Relaxed structures: Cs2MgH4

In Cs2MgH4, every Mg atom was replaced by Ca or Zn. Each began in the structure of Cs2MgH4, and the atoms and the lattice relaxed within its symmetry.

Cs2ZnH4 (I4/mmm), unstable to distortion according to a learned potential, relaxed in r2SCAN (our DFT code):
{"group": "I4/mmm", "cell": {"a": 4.23, "c": 14.392}, "sites": [["Cs", "4e", 0, 0, 0.3585], ["H", "4c", 0, 0.5, 0], ["H", "4e", 0, 0, 0.1179], ["Zn", "2a", 0, 0, 0]]}

Cs2ZnH4 (I4/mmm), unstable to distortion according to a learned potential, relaxed in PBEsol (our DFT code):
{"group": "I4/mmm", "cell": {"a": 4.136, "c": 14.252}, "sites": [["Cs", "4e", 0, 0, 0.3583], ["H", "4c", 0, 0.5, 0], ["H", "4e", 0, 0, 0.1197], ["Zn", "2a", 0, 0, 0]]}

Cs2ZnH4 (I4/mmm), unstable to distortion according to a learned potential, relaxed in rev-vdW-DF2 (CP2K):
{"group": "I4/mmm", "cell": {"a": 4.252, "c": 14.252}, "sites": [["Cs", "4e", 0, 0, 0.3569], ["H", "4c", 0, 0.5, 0], ["H", "4e", 0, 0, 0.1215], ["Zn", "2a", 0, 0, 0]]}
